Trigonal CsNaO8I2 from first principles

The starting structure is that of CsKO8Cl2 (R-3m), with Cl replaced by I and K replaced by Na.

Structure relaxed by PBEsol in the program VASP. Also run on that structure: the hybrid PBE0@PBE (GPAW). Relaxed separately: the machine-learned potential SevenNet-l3i5+D3(BJ).

Computing times, on virtual CPUs of a shared server
Method | k-points | One run
PBEsol (VASP) | 5×5×5 | not given
mBJ (VASP) | 5×5×5 | not given
PBE0@PBE (GPAW) | 3×3×3 | 6.2 min on 4 CPUs
SevenNet-l3i5+D3(BJ) | n/a | under 1 s on 1 CPU
One run is the wall time to compute the 12-atom cell from scratch, at fixed geometry with those k-points, plus any analysis of its bands, orbitals and charges, which differs between methods.

Spin-orbit coupling is left out of the properties listed below, though the crystal holds I. The formation energy's elemental references include the I2 molecule.

data_CsNaO8I2
_symmetry_space_group_name_H-M 'R-3m'
_symmetry_Int_Tables_number 166
_cell_length_a 6.001
_cell_length_b 6.001
_cell_length_c 21.202
_cell_angle_alpha 90
_cell_angle_beta 90
_cell_angle_gamma 120
loop_
_atom_site_label
_atom_site_fract_x
_atom_site_fract_y
_atom_site_fract_z
O1 0.3407 0.1703 0.0861
O2 0 0 0.3589
Na1 0 0 0
I1 0 0 0.2746
Cs1 0 0 0.5

Property | Method and value
Band gap (eV) | PBEsol gives 2.32, PBE0@PBE gives 5.25
Formation energy (eV/atom) | PBEsol gives −0.774, SevenNet-l3i5+D3(BJ) gives −0.791
Volume per atom (Å³) | PBEsol gives 18.37, SevenNet-l3i5+D3(BJ) gives 18.57
Bulk modulus (GPa) | PBEsol gives 14, SevenNet-l3i5+D3(BJ) gives 15

In PBEsol the gap is direct; the valence edge is mainly O p; the conduction edge is mainly O p. In GPAW, PBEsol gives a formation energy of −0.568 eV/atom. Local-orbital revPBE+D3(BJ) in the program CP2K disagrees on the formation energy, giving −0.372 eV/atom.

At 0 K, PBEsol finds no imaginary vibration at the zone centre, though SevenNet-l3i5+D3(BJ) finds it unstable, with imaginary vibration in a supercell of 48 atoms (down to 49i cm⁻¹).